Relaxed structures: CuGaSe2

Films of CuGaSe2 with (110) faces were cut to different thicknesses. Each has the bulk's composition, and bare surfaces. The in-plane lattice was held at the bulk's, and all atoms relaxed.

The (110) surface of CuGaSe2 (I-42d), 10.1 Å film, relaxed in PBE (GPAW):
20
Lattice="6.9309 -0.0072 0 -2.2567 6.5532 0 0 0 21.1001" pbc="T T F"
Se 2.355 5.696 6.153
Se 0.018 2.467 6.546
Ga 6.525 0.117 7.118
Cu 2.105 3.561 7.083
Cu 1.499 6.413 8.288
Se 3.559 2.346 8.531
Ga -1.074 3.282 8.579
Se -0.948 5.753 8.58
Se 2.413 5.694 10.469
Se 0.072 2.416 10.631
Ga 2.423 3.212 10.55
Cu -2.204 6.516 10.55
Se -1.076 5.575 12.52
Ga 1.222 6.497 12.521
Se 3.61 2.418 12.569
Cu -0.905 3.046 12.812
Ga 6.681 0.336 13.982
Cu 1.99 3.399 14.017
Se 2.347 5.728 14.554
Se 0.051 2.47 14.947
